Relaxed structures: Sb2Te3

One point defect at a time was put into Sb2Te3: Sb vacancy (site 2 of 2); Te vacancy (site 1 of 4). The perfect cell has 30 atoms. Its lattice was held, and the atoms relaxed.

A neutral Sb vacancy (site 2 of 2) in Sb2Te3 (Immm), 30-atom cell, relaxed in PBEsol (VASP):
29
Lattice="4.3515 6.2239 0 8.7029 -6.2239 0 2.1757 3.1119 -11.2994" pbc="T T T"
Te 4.375 3.081 -11.274
Te 8.679 3.143 -11.274
Te 8.703 6.224 -11.293
Sb 6.577 0.005 -8.995
Sb 10.879 0 -9.049
Te 6.527 3.112 -8.975
Sb 6.478 6.218 -8.995
Te 10.857 -3.095 -8.853
Te 10.9 3.095 -8.853
Te 4.351 0 -6.887
Te 8.703 0.016 -6.875
Te 4.352 6.208 -6.875
Sb 8.703 -3.112 -6.79
Sb 4.334 3.122 -6.782
Sb 8.72 3.102 -6.782
Sb 6.534 -0.099 -4.478
Te 2.199 3.104 -4.453
Te 6.527 3.112 -4.47
Te 10.855 3.12 -4.453
Sb 6.52 6.322 -4.478
Te 4.351 0 -2.422
Te 8.632 -0.011 -2.353
Te 4.422 6.235 -2.353
Sb 8.703 -3.112 -2.279
Sb 8.701 3.062 -2.304
Sb 4.354 3.162 -2.304
Te 6.543 -3.162 -0.03
Te 10.862 -3.062 -0.03
Te 10.879 0 -0.027

A neutral Te vacancy (site 1 of 4) in Sb2Te3 (Immm), 30-atom cell, relaxed in PBEsol (VASP):
29
Lattice="4.3515 6.2239 0 8.7029 -6.2239 0 2.1757 3.1119 -11.2994" pbc="T T T"
Te 8.537 0.148 -11.184
Te 8.869 6.076 -11.184
Te 4.351 6.224 -11.234
Te 8.703 3.112 -11.032
Sb 10.897 -0.013 -9.107
Sb 6.508 6.237 -9.107
Te 2.176 3.112 -8.922
Sb 6.527 0 -8.761
Te 6.474 3.112 -8.782
Te 10.932 3.112 -8.782
Te 4.351 6.224 -7.074
Sb 8.794 -3.089 -6.749
Te 4.272 0.01 -6.735
Te 8.782 -0.01 -6.735
Sb 4.26 3.089 -6.749
Sb 8.703 3.112 -6.695
Sb 6.527 0 -4.461
Te 6.466 3.103 -4.446
Te 10.94 3.121 -4.446
Sb 11.555 -0.029 -4.166
Te 2.176 3.112 -4.176
Sb 5.851 6.253 -4.166
Te 4.45 0.029 -2.324
Te 8.604 -0.029 -2.324
Sb 8.703 3.112 -2.222
Sb 8.639 -3.033 -2.079
Sb 4.415 3.033 -2.079
Te 1.385 -0.3 -1.339
Te 11.67 0.3 -1.339
